Crystal record: Ru2IrCo3Ni2 (Pmmm)

The starting structure is that of Co3Ni (Pm-3m), with 1/3 of the Co replaced by Ru and 1/6 of the Co replaced by Ir in one ordered arrangement.

VASP relaxed the cell in PBEsol, with PBE PAW potentials (Co, Ni, Ru_pv, Ir), a 450 eV cutoff, Gaussian smearing of 0.1 eV. That geometry also served for OFR2 (VASP). A copy was also relaxed with the machine-learned potential PET-OMat-S.

Computing times, on virtual CPUs of a shared AMD EPYC server
Method | k-points | One run
PBEsol (VASP) | 11×11×6 | not given
OFR2 (VASP) | 11×11×6 | not given
r2SCAN+rVV10 (VASP) | 11×11×6 | not given
PET-OMat-S | n/a | under 1 s on 1 CPU
PBEsol+DMFT (w2dynamics) | 10×10×6 | 19 min on 16 CPUs
One run is the wall time to compute the 8-atom cell from scratch, at fixed geometry with those k-points, plus any analysis of its bands, orbitals and charges, which differs between methods. DMFT's k-points and times are for primitive cells, which can have fewer atoms, and one run covers its bands and all the iterations of its loop.

OFR2 is an orbital-free form of r2SCAN, made for metals, which takes the density's Laplacian in place of the kinetic energy density. The spins were started parallel, and another order may lie lower. The k-mesh alone can make changes of about 3% in the density of states, so its trend here is hardly resolved.

Formation energy (eV/atom): PBEsol gives 0.120, PET-OMat-S gives 0.121
Spin moment per atom (μB): PBEsol gives 0.69, OFR2 gives 0.77
Volume per atom (Å³): PBEsol gives 11.62, PET-OMat-S gives 12.11
Bulk modulus (GPa): PET-OMat-S gives 213

It has no band gap in PBEsol, and the states at the Fermi level are mainly Co d and Ru d. r2SCAN+rVV10 in the program VASP disagrees on the spin moment per atom, giving 1.11 μB. Dynamical mean-field theory (PBEsol+DMFT in w2dynamics; U = 7.3 eV and J = 0.88 eV on Co d; U = 8.5 eV and J = 0.93 eV on Ni d; U = 4.7 eV and J = 0.62 eV on Ru d) describes the paramagnet at 600 K. Such results depend on U and J. The paramagnet is a Fermi liquid. It has a mass enhancement of 1.9 and unscreened d moments of up to 0.9 μB.

At 0 K, PET-OMat-S finds no imaginary vibration in a supercell of 32 atoms. In PBEsol it is unstable against its elements.

data_Ru2IrCo3Ni2
_symmetry_space_group_name_H-M 'Pmmm'
_symmetry_Int_Tables_number 47
_cell_length_a 3.575
_cell_length_b 3.604
_cell_length_c 7.214
_cell_angle_alpha 90
_cell_angle_beta 90
_cell_angle_gamma 90
loop_
_atom_site_label
_atom_site_fract_x
_atom_site_fract_y
_atom_site_fract_z
Co1 0 0.5 0.2557
Co2 0.5 0.5 0.5
Ni1 0 0 0
Ni2 0 0 0.5
Ru1 0.5 0 0.2585
Ir1 0.5 0.5 0